Relaxed structures from a DFT study of P on Hf's site in HfSiO4 (I41/amd)

They can include metastable forms and reference structures, such as a clean host or a free molecule. Learned potentials proposed many of the starting structures, and made any amorphous part.

A periodic cell (Hf15O64PSi16, net moment 1 μB), relaxed in HSE06:
96
Lattice="6.5812 -6.5812 5.9708 6.5812 6.5812 5.9708 -6.5812 -6.5812 5.9708" pbc="T T T"
O -1.22 -1.6 2.664
O 1.203 -1.598 2.664
Si -0.006 -1.618 3.74
Hf 3.293 1.661 3.723
O 3.299 -2.881 4.122
O 3.363 -0.45 4.162
O 0.01 -2.83 4.817
O 0.01 -0.403 4.805
Hf -0.023 -4.94 5.222
Si 3.349 -1.685 5.194
O -4.558 -4.913 5.642
O -2.121 -4.948 5.632
O 2.069 -4.943 5.634
O 4.501 -4.92 5.631
O 2.05 1.62 5.621
O 4.465 1.653 5.628
O 4.711 -1.847 6.207
P 6.331 -2.105 6.282
O 2.213 -1.647 6.329
Si -3.331 -4.943 6.712
Si 3.279 -4.939 6.71
Hf -0.034 -1.648 6.711
Si 3.262 1.624 6.705
Hf 6.553 4.926 6.736
O 6.463 -3.572 7.021
O -0.024 -6.158 7.135
O 6.558 -6.034 7.095
O -0.014 -3.733 7.12
O 6.531 0.521 7.089
O 6.566 2.931 7.184
O -3.336 -6.16 7.788
O 3.281 -6.153 7.785
O -3.296 -3.744 7.794
O 3.282 -3.727 7.789
O 3.295 0.411 7.785
O 3.257 2.84 7.78
Hf -3.314 -8.235 8.189
Hf 3.285 -8.233 8.2
Si -0.023 -4.94 8.21
Si 6.54 -4.835 8.182
Si 6.555 1.654 8.2
Hf 3.285 -1.66 8.287
O -1.231 -8.263 8.587
O 1.204 -8.256 8.603
O -1.246 -1.675 8.593
O 1.174 -1.675 8.613
O 5.248 -1.67 8.745
O 7.865 -1.667 8.805
O 5.337 -4.862 9.246
O 7.765 -4.826 9.224
O 1.194 -4.956 9.274
O -1.239 -4.948 9.274
O 5.351 1.676 9.303
O 7.765 1.654 9.297
Si -0.016 -8.148 9.622
Hf 3.244 -4.95 9.7
Si -0.05 -1.718 9.678
Si 6.545 -1.629 9.675
Hf 3.292 1.648 9.691
Hf 9.828 1.612 9.682
O 3.272 -9.447 10.088
O 3.23 -7.03 10.112
O 3.199 -2.868 10.142
O 9.909 -2.875 10.134
O 3.196 -0.426 10.14
O 9.913 -0.423 10.135
O -0.064 -7.021 10.736
O -0.05 -9.4 10.785
O -0.035 -2.885 10.795
O 6.531 -2.839 10.797
O -0.035 -0.483 10.755
O 6.531 -0.42 10.788
Hf -0.024 -11.659 11.109
Si 3.226 -8.252 11.194
Hf 6.559 -4.9 11.179
Si 9.868 -1.651 11.185
Si 3.237 -1.648 11.203
Hf -0.026 -4.986 11.263
O 4.487 -4.956 11.597
O 2.067 -4.936 11.598
O 4.471 -8.219 12.238
O 2.011 -8.348 12.265
O 2.034 -1.632 12.286
O 4.457 -1.646 12.265
O 8.649 -1.649 12.256
O 11.069 -1.637 12.286
Hf 6.56 -1.643 12.627
Si 3.271 -4.951 12.675
O 6.572 -6.157 13.095
O 6.564 -3.728 13.085
O 3.268 -3.732 13.746
O 3.266 -6.154 13.758
Hf 3.177 -8.245 14.158
Si 6.562 -4.941 14.151
O 5.359 -4.937 15.242
O 7.763 -4.934 15.247

A periodic cell (Hf15O64PSi16, charge +1), relaxed in r2SCAN:
96
Lattice="6.5812 -6.5812 5.9708 6.5812 6.5812 5.9708 -6.5812 -6.5812 5.9708" pbc="T T T"
O -1.215 -1.606 2.701
O 1.226 -1.605 2.703
Hf 3.311 1.651 3.742
Si 0.005 -1.615 3.772
O 3.424 -2.87 4.146
O 3.445 -0.436 4.171
O 0.003 -0.4 4.841
O 0.004 -2.813 4.879
Hf 0.005 -4.938 5.233
Si 3.525 -1.665 5.226
O -4.537 -4.908 5.647
O -2.092 -4.928 5.645
O 2.102 -4.927 5.645
O 4.547 -4.907 5.649
O 2.078 1.616 5.63
O 4.508 1.643 5.646
P 6.589 -2.084 6.028
O 4.97 -1.803 6.193
O 2.372 -1.642 6.356
Si -3.309 -4.929 6.728
Si 3.318 -4.928 6.729
Hf -0.001 -1.646 6.736
Si 3.295 1.627 6.725
Hf 6.587 4.928 6.775
O 6.589 -3.461 6.98
O 0.005 -6.151 7.117
O 6.586 -5.989 7.104
O 6.586 0.497 7.086
O 0.003 -3.719 7.154
O 6.587 2.923 7.183
O -3.314 -6.152 7.808
O 3.323 -6.152 7.808
O -3.302 -3.718 7.817
O 3.311 -3.719 7.818
O 3.34 0.417 7.814
O 3.287 2.856 7.798
Hf -3.297 -8.228 8.203
Hf 3.309 -8.228 8.202
Si 0.005 -4.954 8.221
Si 6.586 -4.747 8.161
Si 6.586 1.642 8.21
Hf 3.324 -1.651 8.322
O -1.218 -8.217 8.537
O 1.231 -8.216 8.536
O -1.2 -1.674 8.593
O 1.206 -1.674 8.59
O 5.254 -1.649 8.802
O 7.915 -1.649 8.802
O 5.372 -4.801 9.238
O 7.8 -4.802 9.239
O -1.205 -5.003 9.306
O 1.214 -5.003 9.306
O 5.375 1.678 9.314
O 7.797 1.678 9.315
Si 0.007 -8.211 9.532
Hf 3.279 -4.93 9.712
Si 0.004 -1.736 9.689
Si 6.584 -1.614 9.674
Hf 3.311 1.635 9.704
Hf 9.86 1.636 9.704
O 3.172 -9.451 10.118
O 3.151 -7.016 10.143
O 3.181 -2.872 10.162
O 9.989 -2.872 10.161
O 3.187 -0.418 10.161
O 9.985 -0.418 10.16
O 0.009 -9.521 10.616
O 0.009 -7.212 10.824
O 0.004 -2.916 10.796
O 6.585 -2.833 10.799
O 0.005 -0.515 10.782
O 6.585 -0.4 10.787
Hf 0.005 -11.698 11.101
Si 3.072 -8.246 11.196
Hf 6.586 -4.883 11.175
Si 3.247 -1.645 11.223
Si 9.926 -1.645 11.222
Hf 0.005 -4.972 11.277
O 4.512 -4.964 11.6
O 2.082 -4.939 11.616
O 1.628 -8.383 12.166
O 4.227 -8.223 12.327
O 2.05 -1.632 12.324
O 4.484 -1.643 12.262
O 8.689 -1.643 12.261
O 11.123 -1.631 12.323
Hf 6.587 -1.634 12.581
Si 3.295 -4.955 12.695
O 6.584 -6.178 13.087
O 6.586 -3.729 13.094
O 3.249 -6.166 13.783
O 3.303 -3.726 13.769
Si 6.586 -4.962 14.152
Hf 3.263 -8.233 14.294
O 5.372 -4.99 15.238
O 7.8 -4.99 15.238

A periodic cell (Hf15O64PSi16, net moment 1 μB), relaxed in DD-RSH-CAM:
96
Lattice="6.5812 -6.5812 5.9708 6.5812 6.5812 5.9708 -6.5812 -6.5812 5.9708" pbc="T T T"
O -1.209 -1.597 2.666
O 1.202 -1.596 2.668
Si -0.001 -1.612 3.741
Hf 3.295 1.665 3.721
O 3.3 -2.877 4.119
O 3.365 -0.461 4.162
O 0.016 -2.818 4.816
O 0.015 -0.404 4.804
Hf -0.022 -4.938 5.226
Si 3.344 -1.69 5.187
O -4.555 -4.916 5.643
O -2.132 -4.946 5.634
O 2.078 -4.94 5.636
O 4.496 -4.922 5.631
O 2.056 1.62 5.624
O 4.458 1.65 5.629
O 4.712 -1.868 6.189
P 6.282 -2.162 6.263
O 2.237 -1.649 6.334
Si -3.334 -4.944 6.712
Si 3.282 -4.937 6.71
Hf -0.037 -1.648 6.716
Si 3.262 1.622 6.706
Hf 6.553 4.924 6.739
O 6.442 -3.58 7.015
O -0.024 -6.15 7.138
O 6.556 -6.022 7.095
O -0.014 -3.741 7.121
O 6.529 0.557 7.095
O 6.566 2.944 7.196
O -3.336 -6.154 7.785
O 3.283 -6.145 7.782
O -3.301 -3.751 7.792
O 3.288 -3.732 7.789
O 3.296 0.418 7.788
O 3.259 2.832 7.778
Hf -3.316 -8.235 8.183
Hf 3.29 -8.232 8.198
Si -0.023 -4.939 8.211
Si 6.535 -4.841 8.187
Si 6.555 1.674 8.207
Hf 3.278 -1.659 8.301
O -1.224 -8.259 8.587
O 1.204 -8.251 8.607
O -1.245 -1.68 8.597
O 1.165 -1.679 8.619
O 5.242 -1.671 8.764
O 7.852 -1.67 8.811
O 5.34 -4.86 9.245
O 7.756 -4.824 9.22
O 1.192 -4.955 9.268
O -1.236 -4.944 9.267
O 5.359 1.684 9.307
O 7.758 1.663 9.3
Si -0.014 -8.139 9.617
Hf 3.241 -4.95 9.701
Si -0.055 -1.725 9.677
Si 6.541 -1.63 9.682
Hf 9.826 1.607 9.679
Hf 3.293 1.651 9.69
O 3.286 -9.44 10.085
O 3.246 -7.036 10.108
O 3.193 -2.86 10.147
O 9.902 -2.87 10.136
O 3.193 -0.433 10.145
O 9.903 -0.428 10.138
O -0.07 -7.017 10.718
O -0.054 -9.395 10.78
O -0.037 -2.883 10.793
O 6.531 -2.831 10.805
O -0.037 -0.496 10.752
O 6.533 -0.427 10.792
Hf -0.021 -11.683 11.102
Si 3.254 -8.25 11.191
Hf 6.558 -4.899 11.183
Si 9.865 -1.651 11.184
Si 3.235 -1.647 11.207
Hf -0.026 -4.992 11.266
O 4.481 -4.953 11.599
O 2.073 -4.937 11.598
O 4.495 -8.217 12.229
O 2.06 -8.342 12.259
O 2.038 -1.632 12.286
O 4.449 -1.646 12.264
O 8.656 -1.649 12.256
O 11.062 -1.637 12.282
Hf 6.561 -1.644 12.629
Si 3.271 -4.95 12.674
O 6.573 -6.151 13.096
O 6.564 -3.736 13.09
O 3.268 -3.739 13.743
O 3.265 -6.146 13.756
Hf 3.161 -8.245 14.147
Si 6.563 -4.943 14.151
O 5.368 -4.945 15.243
O 7.755 -4.939 15.247

A periodic cell (Hf15O64PSi16, atomic moments summing to 0.8 μB), relaxed in r2SCAN:
96
Lattice="6.5812 -6.5812 5.9708 6.5812 6.5812 5.9708 -6.5812 -6.5812 5.9708" pbc="T T T"
O -1.209 -1.599 2.661
O 1.226 -1.6 2.662
Si 0.006 -1.618 3.739
Hf 3.338 1.633 3.729
O 3.307 -2.87 4.115
O 3.349 -0.443 4.14
O -0.01 -2.836 4.818
O -0.01 -0.398 4.807
Hf 0.022 -4.941 5.221
Si 3.35 -1.669 5.223
O -4.506 -4.921 5.629
O -2.064 -4.943 5.631
O 2.116 -4.945 5.63
O 4.563 -4.913 5.641
O 2.089 1.627 5.625
O 4.519 1.646 5.623
P 6.837 -2.11 6.292
O 4.563 -1.766 6.304
O 2.1 -1.637 6.27
Si -3.279 -4.94 6.71
Si 3.33 -4.943 6.713
Hf 0.033 -1.648 6.71
Si 3.311 1.631 6.705
Hf 6.609 4.926 6.735
O 6.702 -3.584 7.025
O 0.023 -6.163 7.131
O 6.604 -6.046 7.092
O 0.014 -3.728 7.115
O 6.631 0.522 7.08
O 6.596 2.939 7.185
O -3.28 -6.159 7.787
O 3.333 -6.165 7.789
O -3.283 -3.723 7.792
O 3.297 -3.739 7.799
O 3.314 0.422 7.79
O 3.314 2.854 7.778
Hf -3.285 -8.233 8.2
Hf 3.315 -8.235 8.189
Si 0.023 -4.94 8.207
Si 6.623 -4.845 8.185
Hf 3.399 -1.663 8.191
Si 6.607 1.656 8.2
O -1.211 -8.258 8.601
O 1.237 -8.263 8.585
O -1.18 -1.674 8.611
O 1.249 -1.674 8.59
O 7.919 -1.672 8.744
O 5.289 -1.666 8.805
O 5.392 -4.834 9.23
O -1.201 -4.95 9.272
O 1.244 -4.944 9.272
O 7.831 -4.869 9.252
O 5.394 1.651 9.298
O 7.815 1.672 9.304
Si 0.016 -8.147 9.621
Hf 3.288 -4.92 9.694
Si 0.048 -1.716 9.678
Si 6.615 -1.629 9.675
Hf 3.335 1.612 9.682
Hf 9.869 1.648 9.691
O 3.288 -9.467 10.091
O 3.225 -7.024 10.131
O 3.251 -2.88 10.132
O 9.964 -2.872 10.137
O 3.248 -0.417 10.134
O 9.966 -0.421 10.136
O 0.061 -7.001 10.723
O 0.051 -9.402 10.787
O 0.034 -2.889 10.795
O 6.63 -2.845 10.798
O 0.036 -0.477 10.757
O 6.632 -0.417 10.79
Hf 0.023 -11.66 11.111
Si 3.239 -8.266 11.165
Hf 6.603 -4.901 11.181
Si 3.295 -1.65 11.186
Si 9.926 -1.647 11.202
Hf 0.025 -4.982 11.26
O 4.536 -4.959 11.592
O 2.111 -4.929 11.595
O 1.882 -8.429 12.186
O 4.382 -8.228 12.301
O 2.089 -1.638 12.289
O 4.52 -1.649 12.257
O 8.701 -1.647 12.266
O 11.134 -1.632 12.287
Hf 6.603 -1.645 12.627
Si 3.318 -4.957 12.676
O 6.59 -6.163 13.094
O 6.599 -3.724 13.083
O 3.287 -6.176 13.758
O 3.322 -3.737 13.754
Si 6.6 -4.94 14.152
Hf 3.3 -8.241 14.255
O 7.808 -4.937 15.246
O 5.394 -4.933 15.252
